Relaxed structures: ZrNiSn

Films of ZrNiSn with (110) faces were cut to different thicknesses. Each has the bulk's composition, and bare surfaces. The in-plane lattice was held at the bulk's, and all atoms relaxed.

The (110) surface of ZrNiSn (F-43m), 4.3 Å film, relaxed in PBEsol (VASP):
6
Lattice="6.0701 0 0 0 4.2922 0 0 0 15.1438" pbc="T T F"
Sn 0.018 2.146 6.336
Ni 4.543 0 6.595
Zr 3.026 2.146 6.736
Zr 6.061 0 8.407
Ni 1.508 2.146 8.549
Sn 3.053 0 8.807

The (110) surface of ZrNiSn (F-43m), 6.4 Å film, relaxed in PBEsol (VASP):
9
Lattice="6.0701 0 0 0 4.2922 0 0 0 17.2876" pbc="T T F"
Sn 0.023 2.146 6.387
Ni 4.532 0 6.629
Zr 3.057 2.146 6.566
Sn 2.975 0 8.644
Zr 6.021 0 8.644
Ni 1.578 2.146 8.644
Ni 4.532 0 10.659
Zr 3.057 2.146 10.722
Sn 0.023 2.146 10.9

The (110) surface of ZrNiSn (F-43m), 8.6 Å film, relaxed in PBEsol (VASP):
12
Lattice="6.0701 0 0 0 4.2922 0 0 0 19.4315" pbc="T T F"
Sn 0.016 2.146 6.36
Ni 4.531 0 6.644
Zr 3.039 2.146 6.609
Zr 6.06 0 8.584
Ni 1.547 2.146 8.627
Sn 3.017 0 8.697
Sn 6.052 2.146 10.735
Ni 4.582 0 10.805
Zr 3.025 2.146 10.847
Zr 0.004 0 12.822
Ni 1.496 2.146 12.787
Sn 3.051 0 13.071

The (110) surface of ZrNiSn (F-43m), 10.7 Å film, relaxed in PBEsol (VASP):
15
Lattice="6.0701 0 0 0 4.2922 0 0 0 21.5753" pbc="T T F"
Sn 6.044 2.146 6.416
Ni 4.531 0 6.63
Zr 3.041 2.146 6.563
Zr 6.062 0 8.623
Ni 1.556 2.146 8.618
Sn 3.017 0 8.666
Ni 4.555 0 10.788
Sn 0.023 2.146 10.788
Zr 3.066 2.146 10.788
Sn 3.017 0 12.91
Zr 6.062 0 12.952
Ni 1.556 2.146 12.957
Ni 4.531 0 14.946
Zr 3.041 2.146 15.012
Sn 6.044 2.146 15.159
